Relaxed structures: Mg2CdZnO4

One point defect at a time was put into Mg2CdZnO4: O vacancy (site 1 of 8); O vacancy (site 6 of 8). The perfect cell has 64 atoms. Its lattice was held, and the atoms relaxed.

Mg2CdZnO4 (Pm), relaxed in HSE06:
{"group": "Pm", "cell": {"a": 5.799, "b": 3.333, "c": 10.683, "beta": 90.27}, "sites": [["Cd", "1a", 0.3312, 0, 0.4978], ["Cd", "1b", 0.8314, 0.5, 0.9995], ["Mg", "1a", 0.3348, 0, 0.0011], ["Mg", "1a", 0.667, 0, 0.746], ["Mg", "1b", 0.1667, 0.5, 0.7567], ["Mg", "1b", 0.1678, 0.5, 0.2436], ["O", "1a", 0.3278, 0, 0.2945], ["O", "1a", 0.338, 0, 0.8118], ["O", "1a", 0.6432, 0, 0.0723], ["O", "1a", 0.6862, 0, 0.5605], ["O", "1b", 0.146, 0.5, 0.5738], ["O", "1b", 0.1874, 0.5, 0.0583], ["O", "1b", 0.8304, 0.5, 0.7962], ["O", "1b", 0.8398, 0.5, 0.31], ["Zn", "1a", 0.6661, 0, 0.2562], ["Zn", "1b", 0.8362, 0.5, 0.5005]]}

Mg2CdZnO4 (Pm), relaxed in r2SCAN+rVV10:
{"group": "Pm", "cell": {"a": 5.781, "b": 3.318, "c": 10.661, "beta": 90.27}, "sites": [["Cd", "1a", 0.3317, 0, 0.4972], ["Cd", "1b", 0.8303, 0.5, 0.9996], ["Mg", "1a", 0.3346, 0, 0.0009], ["Mg", "1a", 0.6671, 0, 0.7455], ["Mg", "1b", 0.1672, 0.5, 0.7572], ["Mg", "1b", 0.1673, 0.5, 0.2433], ["O", "1a", 0.328, 0, 0.2937], ["O", "1a", 0.3391, 0, 0.8118], ["O", "1a", 0.6414, 0, 0.0742], ["O", "1a", 0.6882, 0, 0.56], ["O", "1b", 0.1445, 0.5, 0.5745], ["O", "1b", 0.1876, 0.5, 0.0582], ["O", "1b", 0.8307, 0.5, 0.7957], ["O", "1b", 0.8398, 0.5, 0.3101], ["Zn", "1a", 0.6661, 0, 0.2574], ["Zn", "1b", 0.8365, 0.5, 0.4995]]}

A neutral O vacancy (site 1 of 8) in Mg2CdZnO4 (Pm), 64-atom cell, relaxed in HSE06:
63
Lattice="-5.7991 -6.6664 -0.0138 -5.7991 6.6664 -0.0138 5.7734 0 -10.6693" pbc="T T T"
Cd -0.991 -4.99 -10.672
Cd -0.991 1.657 -10.672
Cd -0.989 5 -10.662
O -3.843 -3.331 -8.652
O -3.843 -0.002 -8.652
O 1.952 0.012 -8.688
O -3.847 3.321 -8.702
O -0.986 -4.999 -8.488
O -0.948 -1.667 -8.5
O -0.986 1.665 -8.488
O -0.999 5 -8.48
Mg 0.999 -1.667 -8.29
Mg -4.846 -1.667 -8.054
Mg -4.837 1.666 -8.062
Mg -1.924 -3.326 -7.955
Mg -1.924 -0.007 -7.955
Mg 0.962 1.667 -8.048
Mg 3.854 0.006 -7.93
Mg -1.945 3.327 -7.944
O -4.968 -1.667 -6.093
O 0.862 1.589 -6.085
O -4.937 1.744 -6.099
O -1.784 -3.288 -5.974
O -7.711 0.011 -5.975
O -1.784 -0.045 -5.974
O -1.911 3.322 -5.961
Zn -6.804 -1.667 -5.354
Cd 1.718 -0.297 -5.42
Zn -6.774 1.649 -5.355
Cd -4.081 3.63 -5.434
Cd -3.872 -3.372 -5.324
Zn -0.88 -1.667 -5.288
Cd -3.872 0.039 -5.324
Zn -0.975 1.684 -5.341
O -6.741 -1.667 -3.314
O -0.938 -1.667 -3.278
O -6.741 1.667 -3.327
O -0.942 1.667 -3.314
O -9.712 0.001 -3.228
O -3.913 3.333 -3.214
O -3.903 -3.33 -3.145
O -3.903 -0.003 -3.145
Zn -7.776 0.005 -2.794
Zn -1.977 3.328 -2.78
Zn -1.94 -3.342 -2.732
Zn -1.94 0.008 -2.732
Mg -4.83 -5.016 -2.647
Mg -4.839 -1.667 -2.614
Mg -4.83 1.683 -2.647
Mg -4.81 5 -2.62
O -7.878 -3.345 -0.799
O -7.878 0.011 -0.799
O -2.049 0.002 -0.764
O -7.848 3.331 -0.778
O -4.712 -5.013 -0.652
O -4.712 1.68 -0.652
O -4.712 -1.667 -0.598
O -4.701 5 -0.627
Mg -3.843 -3.358 -0.059
Mg -3.843 0.024 -0.059
Cd -6.804 -1.667 -0.048
Mg -9.656 0 -0.024
Mg -3.856 3.333 -0.01

A neutral O vacancy (site 1 of 8) in Mg2CdZnO4 (Pm), 64-atom cell, relaxed in PBEsol:
63
Lattice="-5.7875 -6.6568 -0.0131 -5.7875 6.6568 -0.0131 5.7631 0 -10.6689" pbc="T T T"
Cd -0.986 -4.98 -10.67
Mg -3.873 0.001 -10.684
Cd -0.986 1.652 -10.67
Mg 1.915 3.327 -10.671
Cd -0.986 4.993 -10.656
O 1.951 0.015 -8.684
O -3.837 3.314 -8.697
O -3.831 -3.326 -8.646
O -3.831 -0.003 -8.646
O -0.983 -4.993 -8.484
O -0.947 -1.664 -8.496
O -0.983 1.665 -8.484
O -0.997 4.993 -8.474
Mg 0.999 -1.664 -8.264
Mg -4.824 1.662 -8.055
Mg -1.919 -3.321 -7.953
Mg -4.834 -1.664 -8.048
Mg -1.919 -0.007 -7.953
Mg 0.963 1.666 -8.042
Mg 3.843 0.006 -7.928
Mg -1.944 3.323 -7.941
O -4.971 -1.664 -6.08
O 0.855 1.588 -6.07
O -4.932 1.74 -6.083
O -1.758 -3.279 -5.965
O -7.704 0.01 -5.962
O -1.758 -0.05 -5.965
O -1.917 3.319 -5.949
Cd 1.701 -0.306 -5.418
Cd -4.086 3.634 -5.431
Cd -3.848 -3.363 -5.321
Zn -6.801 -1.664 -5.342
Zn -0.844 -1.664 -5.286
Cd -3.848 0.035 -5.321
Zn -6.768 1.64 -5.344
Zn -0.981 1.688 -5.33
O -6.74 -1.664 -3.32
O -0.939 -1.664 -3.286
O -6.739 1.662 -3.332
O -0.952 1.667 -3.319
O -9.69 -0.002 -3.237
O -3.902 3.331 -3.224
O -3.887 -3.326 -3.144
O -3.887 -0.003 -3.144
Zn -7.763 0.004 -2.805
Zn -1.976 3.325 -2.792
Mg -4.824 -5.009 -2.656
Zn -1.933 -3.335 -2.744
Zn -1.933 0.007 -2.744
Mg -4.824 1.681 -2.656
Mg -4.835 -1.664 -2.621
Mg -4.803 4.993 -2.618
O -7.861 -3.339 -0.818
O -7.861 0.01 -0.818
O -2.039 0.001 -0.782
O -7.827 3.327 -0.795
O -4.701 -5.007 -0.658
O -4.701 1.679 -0.658
O -4.702 -1.664 -0.606
O -4.69 4.993 -0.626
Mg -3.836 -3.352 -0.056
Mg -3.836 0.023 -0.056
Cd -6.787 -1.664 -0.043

A neutral O vacancy (site 1 of 8) in Mg2CdZnO4 (Pm), 64-atom cell, relaxed in r2SCAN:
63
Lattice="-5.7941 -6.6524 -0.0135 -5.7941 6.6524 -0.0135 5.769 0 -10.6736" pbc="T T T"
Cd -0.993 -4.977 -10.678
Mg -3.879 0 -10.692
Cd -0.993 1.651 -10.678
Mg 1.915 3.326 -10.678
Cd -0.991 4.989 -10.664
O -3.835 -3.322 -8.653
O -3.835 -0.004 -8.653
O 1.954 0.015 -8.69
O -3.84 3.311 -8.704
O -0.984 -4.988 -8.486
O -0.946 -1.663 -8.501
O -0.984 1.662 -8.486
O -0.999 4.989 -8.475
Mg 1 -1.663 -8.287
Mg -4.841 -1.663 -8.054
Mg -4.831 1.66 -8.063
Mg 0.963 1.666 -8.05
Mg -1.92 -3.318 -7.953
Mg -1.92 -0.008 -7.953
Mg 3.85 0.007 -7.928
Mg -1.944 3.319 -7.942
O -4.976 -1.663 -6.094
O 0.855 1.591 -6.087
O -4.939 1.735 -6.1
O -1.762 -3.276 -5.971
O -1.762 -0.05 -5.971
O -7.71 0.011 -5.968
O -1.916 3.315 -5.955
Cd 1.7 -0.306 -5.426
Cd -4.095 3.633 -5.44
Cd -3.855 -3.362 -5.321
Zn -6.802 -1.663 -5.347
Zn -0.843 -1.663 -5.289
Cd -3.855 0.036 -5.321
Zn -6.77 1.64 -5.349
Zn -0.976 1.686 -5.336
O -6.738 -1.663 -3.316
O -0.934 -1.663 -3.281
O -6.736 1.663 -3.33
O -0.942 1.664 -3.316
O -9.704 0 -3.235
O -3.91 3.326 -3.221
O -3.896 -3.322 -3.138
O -3.896 -0.004 -3.138
Zn -7.773 0.006 -2.808
Zn -1.979 3.321 -2.794
Zn -1.936 -3.333 -2.742
Zn -1.936 0.006 -2.742
Mg -4.826 -5.006 -2.649
Mg -4.837 -1.663 -2.611
Mg -4.826 1.68 -2.649
Mg -4.804 4.989 -2.616
O -7.883 -3.338 -0.82
O -7.883 0.012 -0.82
O -2.054 0.001 -0.78
O -7.848 3.325 -0.794
O -4.705 -5.004 -0.654
O -4.705 1.678 -0.654
O -4.706 -1.663 -0.597
O -4.694 4.989 -0.627
Mg -3.841 -3.351 -0.057
Cd -6.803 -1.663 -0.05
Mg -3.841 0.025 -0.057

A neutral O vacancy (site 1 of 8) in Mg2CdZnO4 (Pm), 64-atom cell, relaxed in r2SCAN+rVV10:
63
Lattice="-5.781 -6.6355 -0.0134 -5.781 6.6355 -0.0134 5.756 0 -10.6476" pbc="T T T"
Cd -0.992 -4.963 -10.652
Mg -3.871 0 -10.665
Cd -0.992 1.645 -10.652
Mg 1.91 3.317 -10.651
Cd -0.989 4.977 -10.636
O 1.951 0.016 -8.668
O -3.83 3.302 -8.681
O -3.825 -3.313 -8.632
O -3.825 -0.005 -8.632
O -0.981 -4.976 -8.463
O -0.944 -1.659 -8.478
O -0.981 1.658 -8.463
O -0.997 4.977 -8.451
Mg 0.998 -1.659 -8.259
Mg -4.83 -1.659 -8.034
Mg -4.819 1.654 -8.045
Mg 0.962 1.663 -8.031
Mg -1.916 -3.309 -7.933
Mg -1.916 -0.008 -7.933
Mg 3.84 0.008 -7.907
Mg -1.941 3.31 -7.921
O -4.966 -1.659 -6.078
O 0.854 1.59 -6.072
O -4.927 1.728 -6.085
O -1.754 -3.267 -5.955
O -1.754 -0.051 -5.955
O -7.697 0.011 -5.95
O -1.916 3.306 -5.937
Cd 1.692 -0.306 -5.416
Cd -4.089 3.624 -5.429
Cd -3.842 -3.352 -5.306
Zn -6.787 -1.659 -5.333
Zn -0.828 -1.659 -5.281
Cd -3.842 0.034 -5.306
Zn -6.755 1.635 -5.335
Zn -0.974 1.683 -5.322
O -6.722 -1.659 -3.308
O -0.929 -1.659 -3.275
O -6.72 1.659 -3.322
O -0.939 1.659 -3.308
O -9.683 0 -3.231
O -3.902 3.317 -3.218
O -3.887 -3.313 -3.129
O -3.887 -0.004 -3.129
Zn -7.756 0.006 -2.806
Zn -1.975 3.312 -2.793
Zn -1.93 -3.323 -2.739
Zn -1.93 0.005 -2.739
Mg -4.816 -4.993 -2.642
Mg -4.828 -1.659 -2.604
Mg -4.816 1.675 -2.642
Mg -4.794 4.977 -2.61
O -7.867 -3.329 -0.823
O -7.867 0.012 -0.823
O -2.05 0.001 -0.781
O -7.831 3.317 -0.794
O -4.695 -4.992 -0.652
O -4.695 1.674 -0.652
O -4.697 -1.659 -0.594
O -4.684 4.977 -0.625
Mg -3.833 -3.342 -0.055
Mg -3.833 0.024 -0.055
Cd -6.79 -1.659 -0.049

A neutral O vacancy (site 6 of 8) in Mg2CdZnO4 (Pm), 64-atom cell, relaxed in HSE06:
63
Lattice="-5.7991 -6.6664 -0.0138 -5.7991 6.6664 -0.0138 5.7734 0 -10.6693" pbc="T T T"
Cd -1.01 5 -10.222
O -3.82 -3.353 -8.692
O -3.82 0.02 -8.692
O 1.917 0.014 -8.672
O -3.882 3.319 -8.686
O -0.996 -4.981 -8.525
O -0.996 -1.667 -8.518
O -0.996 1.647 -8.525
Mg -4.715 -1.667 -8.156
Mg 0.948 -1.667 -8.092
Mg -4.861 1.654 -8.098
Mg 0.938 1.679 -8.084
Mg -1.923 -3.327 -7.985
Mg -1.923 -0.007 -7.985
Mg 3.781 0.108 -7.979
Mg -2.018 3.226 -7.993
O -5.004 -1.667 -6.233
O 0.834 -1.667 -6.141
O -7.644 -0.003 -6.05
O -4.97 1.661 -6.137
O 0.829 1.673 -6.124
O -1.845 -3.335 -6.005
O -1.845 0.002 -6.005
O -1.845 3.336 -6.036
Zn -6.776 -1.667 -5.383
Zn -0.964 -1.667 -5.359
Zn -6.77 1.672 -5.356
Cd -3.903 -3.31 -5.336
Cd -3.903 -0.023 -5.336
Cd 1.896 -0.004 -5.3
Zn -0.971 1.661 -5.343
Cd -3.903 3.337 -5.314
O -6.74 -1.667 -3.358
O -0.937 -1.667 -3.351
O -6.745 1.671 -3.328
O -0.946 1.662 -3.315
O -3.898 -3.325 -3.166
O -9.717 -0.01 -3.16
O -3.898 -0.008 -3.166
O -3.918 3.343 -3.146
Zn -7.751 0.003 -2.754
Zn -1.93 -3.294 -2.696
Zn -1.93 -0.039 -2.696
Zn -1.951 3.33 -2.74
Mg -4.831 -4.992 -2.623
Mg -4.837 -1.667 -2.616
Mg -4.831 1.659 -2.623
Mg -4.878 5 -2.565
O -7.864 -3.348 -0.792
O -7.864 0.015 -0.792
O -7.817 3.427 -0.754
O -2.018 -0.094 -0.74
O -4.695 -4.979 -0.648
O -4.724 -1.667 -0.642
O -4.695 1.646 -0.648
O -4.763 5 -0.59
Mg -9.666 0.002 -0.059
Cd -6.768 -5.042 -0.046
Mg -3.831 -3.315 -0.039
Cd -6.785 -1.667 -0.022
Mg -3.831 -0.018 -0.039
Cd -6.768 1.709 -0.046
Mg -3.867 3.331 -0.045

A neutral O vacancy (site 6 of 8) in Mg2CdZnO4 (Pm), 64-atom cell, relaxed in PBEsol:
63
Lattice="-5.7875 -6.6568 -0.0131 -5.7875 6.6568 -0.0131 5.7631 0 -10.6689" pbc="T T T"
Cd -1.003 4.993 -10.215
O -3.81 -3.351 -8.694
O -3.81 0.022 -8.694
O 1.921 0.01 -8.673
O -3.867 3.318 -8.686
O -0.988 -4.977 -8.526
O -0.992 -1.664 -8.517
O -0.988 1.649 -8.526
Mg -4.707 -1.664 -8.16
Mg 0.95 -1.664 -8.092
Mg -4.843 1.654 -8.094
Mg 0.944 1.675 -8.081
Mg -1.918 -3.324 -7.985
Mg -1.918 -0.005 -7.985
Mg 3.782 0.097 -7.98
Mg -2.006 3.231 -7.993
O -5.01 -1.664 -6.233
O 0.824 -1.664 -6.135
O -4.967 1.658 -6.128
O 0.82 1.671 -6.115
O -1.832 -3.331 -5.999
O -7.617 -0.004 -6.043
O -1.832 0.002 -5.999
O -1.83 3.333 -6.03
Zn -6.768 -1.664 -5.365
Cd -3.891 -3.3 -5.331
Zn -0.966 -1.664 -5.348
Cd -3.891 -0.028 -5.331
Cd 1.899 -0.005 -5.292
Zn -6.761 1.669 -5.343
Zn -0.974 1.659 -5.33
Cd -3.889 3.333 -5.305
O -6.739 -1.664 -3.359
O -0.949 -1.664 -3.354
O -6.747 1.67 -3.331
O -0.959 1.659 -3.318
O -3.884 -3.32 -3.162
O -9.695 -0.013 -3.152
O -3.884 -0.008 -3.162
O -3.907 3.342 -3.139
Zn -7.737 0.002 -2.763
Zn -1.949 3.326 -2.75
Zn -1.928 -3.291 -2.703
Zn -1.928 -0.038 -2.703
Mg -4.83 -4.985 -2.631
Mg -4.834 -1.664 -2.621
Mg -4.83 1.656 -2.631
Mg -4.879 4.993 -2.566
O -7.846 -3.345 -0.807
O -2.002 -0.106 -0.75
O -7.846 0.016 -0.807
O -7.79 3.435 -0.764
O -4.684 -4.97 -0.652
O -4.684 1.641 -0.652
O -4.713 -1.664 -0.645
O -4.765 4.993 -0.584
Mg -9.648 0.004 -0.057
Cd -6.754 -5.036 -0.045
Mg -3.82 -3.31 -0.037
Cd -6.771 -1.664 -0.022
Mg -3.82 -0.019 -0.037
Cd -6.754 1.708 -0.045
Mg -3.861 3.324 -0.044

A neutral O vacancy (site 6 of 8) in Mg2CdZnO4 (Pm), 64-atom cell, relaxed in r2SCAN:
63
Lattice="-5.7941 -6.6524 -0.0135 -5.7941 6.6524 -0.0135 5.769 0 -10.6736" pbc="T T T"
Cd -1.011 4.989 -10.195
O -3.813 -3.348 -8.698
O -3.813 0.022 -8.698
O 1.921 0.012 -8.677
O -3.873 3.314 -8.691
O -0.992 -4.971 -8.529
O -0.995 -1.663 -8.519
O -0.992 1.644 -8.529
Mg -4.711 -1.663 -8.168
Mg 0.947 -1.663 -8.099
Mg -4.853 1.653 -8.103
Mg 0.941 1.673 -8.089
Mg -1.92 -3.321 -7.987
Mg -1.92 -0.005 -7.987
Mg 3.782 0.104 -7.981
Mg -2.012 3.222 -7.995
O -5.014 -1.663 -6.248
O 0.826 -1.663 -6.15
O -7.627 -0.004 -6.051
O -4.974 1.656 -6.144
O 0.82 1.67 -6.13
O -1.834 -3.329 -6.006
O -1.834 0.003 -6.006
O -1.833 3.33 -6.037
Zn -6.77 -1.663 -5.374
Zn -0.962 -1.663 -5.356
Cd -3.898 -3.299 -5.334
Cd -3.898 -0.028 -5.334
Cd 1.897 -0.004 -5.295
Zn -6.764 1.668 -5.35
Zn -0.97 1.658 -5.336
Cd -3.897 3.33 -5.309
O -6.735 -1.663 -3.359
O -0.939 -1.663 -3.356
O -6.743 1.668 -3.329
O -0.948 1.658 -3.315
O -3.891 -3.318 -3.159
O -9.71 -0.013 -3.151
O -3.891 -0.008 -3.159
O -3.916 3.339 -3.137
Zn -7.746 0.002 -2.764
Zn -1.952 3.324 -2.75
Zn -1.928 -3.285 -2.7
Zn -1.928 -0.041 -2.7
Mg -4.829 -4.981 -2.623
Mg -4.834 -1.663 -2.614
Mg -4.829 1.655 -2.623
Mg -4.882 4.989 -2.558
O -7.867 -3.341 -0.808
O -7.867 0.015 -0.808
O -7.808 3.434 -0.763
O -2.014 -0.108 -0.749
O -4.686 -4.966 -0.649
O -4.717 -1.663 -0.642
O -4.686 1.639 -0.649
O -4.767 4.989 -0.583
Cd -6.765 -5.032 -0.052
Mg -9.66 0.003 -0.058
Cd -6.765 1.706 -0.052
Mg -3.824 -3.306 -0.038
Cd -6.782 -1.663 -0.024
Mg -3.824 -0.02 -0.038
Mg -3.866 3.323 -0.044

A neutral O vacancy (site 6 of 8) in Mg2CdZnO4 (Pm), 64-atom cell, relaxed in r2SCAN+rVV10:
63
Lattice="-5.781 -6.6355 -0.0134 -5.781 6.6355 -0.0134 5.756 0 -10.6476" pbc="T T T"
Cd -1.01 4.977 -10.167
O -3.803 -3.34 -8.678
O -3.803 0.023 -8.678
O 1.919 0.012 -8.657
O -3.862 3.306 -8.67
O -0.988 -4.959 -8.507
O -0.992 -1.659 -8.496
O -0.988 1.642 -8.507
Mg -4.704 -1.659 -8.153
Mg 0.947 -1.659 -8.082
Mg -4.84 1.65 -8.084
Mg 0.941 1.668 -8.071
Mg -1.917 -3.314 -7.967
Mg -1.917 -0.004 -7.967
Mg 3.778 0.098 -7.961
Mg -2.003 3.219 -7.975
O -5.006 -1.659 -6.236
O 0.824 -1.659 -6.137
O -4.964 1.652 -6.129
O 0.817 1.666 -6.116
O -1.831 -3.321 -5.99
O -7.61 -0.004 -6.033
O -1.831 0.003 -5.99
O -1.829 3.322 -6.019
Zn -6.756 -1.659 -5.357
Cd -3.89 -3.288 -5.32
Zn -0.96 -1.659 -5.345
Cd -3.89 -0.03 -5.32
Cd 1.892 -0.004 -5.28
Zn -6.749 1.664 -5.336
Zn -0.968 1.654 -5.322
Cd -3.889 3.322 -5.294
O -0.936 -1.659 -3.351
O -6.719 -1.659 -3.349
O -6.727 1.664 -3.32
O -0.946 1.654 -3.307
O -3.882 -3.309 -3.151
O -3.882 -0.008 -3.151
O -9.689 -0.014 -3.141
O -3.908 3.331 -3.127
Zn -7.729 0.002 -2.76
Zn -1.923 -3.277 -2.697
Zn -1.923 -0.041 -2.697
Zn -1.948 3.316 -2.747
Mg -4.819 -4.968 -2.617
Mg -4.824 -1.659 -2.606
Mg -4.819 1.651 -2.617
Mg -4.875 4.977 -2.551
O -7.85 -3.333 -0.809
O -7.85 0.015 -0.809
O -7.788 3.43 -0.763
O -2.007 -0.112 -0.75
O -4.675 -4.952 -0.647
O -4.706 -1.659 -0.639
O -4.675 1.634 -0.647
O -4.761 4.977 -0.579
Cd -6.751 -5.02 -0.052
Mg -9.639 0.003 -0.058
Cd -6.751 1.702 -0.052
Mg -3.813 -3.298 -0.037
Cd -6.768 -1.659 -0.023
Mg -3.813 -0.02 -0.037
Mg -3.858 3.314 -0.044
